Relaxed structures: TiSi3C4

In TiSi3C4, every Si atom was replaced by Ge, Mo or Ta. Each began in the structure of TiSi3C4, and the atoms and the lattice relaxed within its symmetry.

TiTa3C4 (P3m1), relaxed in LDA (VASP):
{"group": "P3m1", "cell": {"a": 3.388, "c": 10.717}, "sites": [["C", "1a", 0, 0, 0.5053], ["C", "1a", 0, 0, 0.9977], ["C", "1b", "1/3", "2/3", 0.7536], ["C", "1c", "2/3", "1/3", 0.2507], ["Ta", "1a", 0, 0, 0.31], ["Ta", "1b", "1/3", "2/3", 0.5666], ["Ta", "1c", "2/3", "1/3", 0.0596], ["Ti", "1a", 0, 0, 0.8044]]}

TiGe3C4 (P3m1), held on the lattice of TiSi3C4, relaxed in LDA (VASP):
{"group": "P3m1", "cell": {"a": 3.12, "c": 10.252}, "sites": [["C", "1a", 0, 0, 0.0046], ["C", "1a", 0, 0, 0.4991], ["C", "1b", "1/3", "2/3", 0.7452], ["C", "1c", "2/3", "1/3", 0.2518], ["Ge", "1a", 0, 0, 0.3121], ["Ge", "1b", "1/3", "2/3", 0.5609], ["Ge", "1c", "2/3", "1/3", 0.0629], ["Ti", "1a", 0, 0, 0.8114]]}
